Relaxed structures: TaNbW2Mo2

Films of TaNbW2Mo2 with (010) faces were cut to different thicknesses. Each has the bulk's composition, and bare surfaces. Indices refer to the conventional cell of the ordered crystal (Amm2). The in-plane lattice was held at the bulk's, and all atoms relaxed.

The (010) surface of TaNbW2Mo2 (Amm2), 4.5 Å film, relaxed in PBEsol (Quantum ESPRESSO):
12
Lattice="13.4464 0 0 0 3.1725 0 0 0 15.2619" pbc="T T F"
Ta 11.216 0 6.479
Nb 4.492 1.586 6.465
W 2.254 0 6.648
Mo 6.699 0 6.645
W 8.97 1.586 6.636
Mo 13.432 1.586 6.64
W 8.978 0 8.614
Mo 13.422 0 8.617
W 2.246 1.586 8.626
Mo 6.709 1.586 8.622
Ta 4.492 0 8.782
Nb 11.215 1.586 8.797
